Relaxed structures: Co2NiAgAl4

One point defect at a time was put into Co2NiAgAl4: Ag-on-Al antisite; Al-on-Ni antisite. The perfect cell has 32 atoms. Its lattice was held, and the atoms relaxed.

Co2NiAgAl4 (Cmmm), relaxed in r2SCAN+rVV10:
{"group": "Cmmm", "cell": {"a": 6.001, "b": 11.966, "c": 2.781}, "sites": [["Ag", "2c", 0, 0.5, 0.5], ["Al", "8p", 0.2224, 0.1364, 0], ["Co", "4j", 0, 0.2658, 0.5], ["Ni", "2d", 0, 0, 0.5]]}

A neutral Ag-on-Al antisite in Co2NiAgAl4 (Cmmm), 32-atom cell, relaxed in r2SCAN (doubtful: the result may have an error that comes from the set-up or the analysis):
32
Lattice="3.0127 5.995 -2.7851 -3.0127 5.995 2.7851 6.0254 0 5.5701" pbc="T T T"
Ni 2.894 6.135 -1.28
Al 1.326 1.563 -0.002
Al 1.691 4.32 -0.024
Al 4.378 7.616 0.01
Al 1.664 7.739 0.026
Ag 1.3 10.491 0.009
Co 3.019 2.807 1.381
Co 0.086 3.131 1.366
Ag 0.104 5.976 1.376
Ni 3.024 5.994 1.401
Ag 6.032 5.993 1.39
Co -0.078 8.696 1.42
Co 3.107 9.168 1.427
Al 1.33 10.358 2.727
Al 1.691 4.337 2.774
Al 4.359 4.363 2.777
Al 4.352 7.609 2.79
Al 1.696 7.659 2.774
Co 3.024 2.831 4.18
Co 6.01 3.159 4.172
Ni 3.014 5.95 4.161
Ag 0.096 6.006 4.177
Ag 6.035 5.957 4.186
Co 5.957 8.717 4.16
Co 3.002 9.205 4.176
Al 1.654 7.666 5.541
Al 4.659 1.656 5.582
Al 1.693 4.339 5.594
Al 4.352 4.351 5.629
Al 4.322 7.601 5.558
Al 4.719 10.337 5.578
Ni 2.883 6.106 6.869

A neutral Ag-on-Al antisite in Co2NiAgAl4 (Cmmm), 32-atom cell, relaxed in PBEsol (doubtful: the result may have an error that comes from the set-up or the analysis):
32
Lattice="3.0175 5.9649 -2.7814 -3.0175 5.9649 2.7814 6.035 0 5.5629" pbc="T T T"
Ni 2.893 6.1 -1.279
Al 1.329 1.545 -0.001
Al 1.691 4.298 -0.021
Al 4.388 7.574 0.009
Al 1.663 7.706 0.026
Ag 1.301 10.439 0.01
Co 3.023 2.788 1.378
Co 0.084 3.12 1.366
Ag 0.106 5.944 1.376
Ni 3.027 5.964 1.397
Ag 6.045 5.962 1.388
Co -0.078 8.648 1.418
Co 3.109 9.127 1.423
Al 1.333 10.31 2.715
Al 1.694 4.317 2.77
Al 4.368 4.345 2.774
Al 1.698 7.618 2.772
Al 4.36 7.567 2.784
Co 3.029 2.813 4.176
Co 6.022 3.149 4.167
Ni 3.018 5.922 4.157
Ag 6.048 5.928 4.181
Ag 0.098 5.973 4.17
Co 5.967 8.672 4.155
Co 3.008 9.164 4.169
Al 1.655 7.627 5.534
Al 4.665 1.648 5.573
Al 1.693 4.318 5.584
Al 4.361 4.335 5.631
Al 4.33 7.56 5.551
Al 4.731 10.289 5.572
Ni 2.885 6.07 6.862

A neutral Ag-on-Al antisite in Co2NiAgAl4 (Cmmm), 32-atom cell, relaxed in r2SCAN+rVV10 (doubtful: the result may have an error that comes from the set-up or the analysis):
32
Lattice="3.0004 5.983 -2.7814 -3.0004 5.983 2.7814 6.0008 0 5.5628" pbc="T T T"
Ni 2.885 6.12 -1.28
Al 1.323 1.558 -0.002
Al 1.681 4.314 -0.023
Al 4.363 7.599 0.01
Al 1.655 7.718 0.026
Ag 1.297 10.471 0.009
Co 3.006 2.805 1.379
Co 0.082 3.122 1.365
Ag 0.1 5.966 1.374
Ni 3.012 5.982 1.399
Ag 6.007 5.98 1.389
Co -0.076 8.683 1.418
Co 3.092 9.146 1.424
Al 1.327 10.339 2.724
Al 1.681 4.332 2.771
Al 4.344 4.357 2.774
Al 1.687 7.64 2.771
Al 4.337 7.592 2.785
Co 3.011 2.828 4.174
Co 5.986 3.15 4.167
Ni 3.001 5.939 4.156
Ag 6.01 5.946 4.181
Ag 0.093 5.995 4.172
Co 5.935 8.704 4.155
Co 2.991 9.183 4.17
Al 1.645 7.647 5.535
Al 4.638 1.649 5.574
Al 1.683 4.333 5.586
Al 4.337 4.345 5.622
Al 4.308 7.584 5.55
Al 4.698 10.32 5.571
Ni 2.875 6.092 6.861

A neutral Al-on-Ni antisite in Co2NiAgAl4 (Cmmm), 32-atom cell, relaxed in r2SCAN (doubtful: the result may have an error that comes from the set-up or the analysis):
{"group": "C2/m", "cell": {"a": 8.206, "b": 11.99, "c": 8.206, "beta": 94.5}, "sites": [["Ag", "2b", 0, 0.5, 0], ["Ag", "2c", 0, 0, 0.5], ["Ag", "4i", 0.2475, 0.5, 0.2515], ["Al", "2d", 0, 0.5, 0.5], ["Al", "8j", 0.0126, 0.357, 0.746], ["Al", "8j", 0.014, 0.1332, 0.2369], ["Al", "8j", 0.2377, 0.1351, 0.0133], ["Al", "8j", 0.2462, 0.3591, 0.5134], ["Co", "4g", 0, 0.2595, 0], ["Co", "4h", 0, 0.2415, 0.5], ["Co", "8j", 0.2491, 0.2357, 0.752], ["Ni", "2a", 0, 0, 0], ["Ni", "4i", 0.2384, 0.5, 0.7398]]}

A neutral Al-on-Ni antisite in Co2NiAgAl4 (Cmmm), 32-atom cell, relaxed in PBEsol (doubtful: the result may have an error that comes from the set-up or the analysis):
{"group": "C2/m", "cell": {"a": 8.208, "b": 11.93, "c": 8.208, "beta": 94.66}, "sites": [["Ag", "2b", 0, 0.5, 0], ["Ag", "2c", 0, 0, 0.5], ["Ag", "4i", 0.2476, 0.5, 0.2514], ["Al", "2d", 0, 0.5, 0.5], ["Al", "8j", 0.0126, 0.3573, 0.7465], ["Al", "8j", 0.0136, 0.1331, 0.237], ["Al", "8j", 0.2377, 0.1349, 0.0132], ["Al", "8j", 0.2468, 0.3594, 0.5132], ["Co", "4g", 0, 0.2596, 0], ["Co", "4h", 0, 0.2421, 0.5], ["Co", "8j", 0.2493, 0.2355, 0.752], ["Ni", "2a", 0, 0, 0], ["Ni", "4i", 0.2394, 0.5, 0.7406]]}

A neutral Al-on-Ni antisite in Co2NiAgAl4 (Cmmm), 32-atom cell, relaxed in r2SCAN+rVV10 (doubtful: the result may have an error that comes from the set-up or the analysis):
{"group": "C2/m", "cell": {"a": 8.183, "b": 11.966, "c": 8.183, "beta": 94.34}, "sites": [["Ag", "2b", 0, 0.5, 0], ["Ag", "2c", 0, 0, 0.5], ["Ag", "4i", 0.2475, 0.5, 0.2515], ["Al", "2d", 0, 0.5, 0.5], ["Al", "8j", 0.0125, 0.3573, 0.7463], ["Al", "8j", 0.0136, 0.1331, 0.2372], ["Al", "8j", 0.2379, 0.1349, 0.0131], ["Al", "8j", 0.2465, 0.3594, 0.5132], ["Co", "4g", 0, 0.2592, 0], ["Co", "4h", 0, 0.2421, 0.5], ["Co", "8j", 0.2492, 0.2359, 0.752], ["Ni", "2a", 0, 0, 0], ["Ni", "4i", 0.2391, 0.5, 0.7402]]}
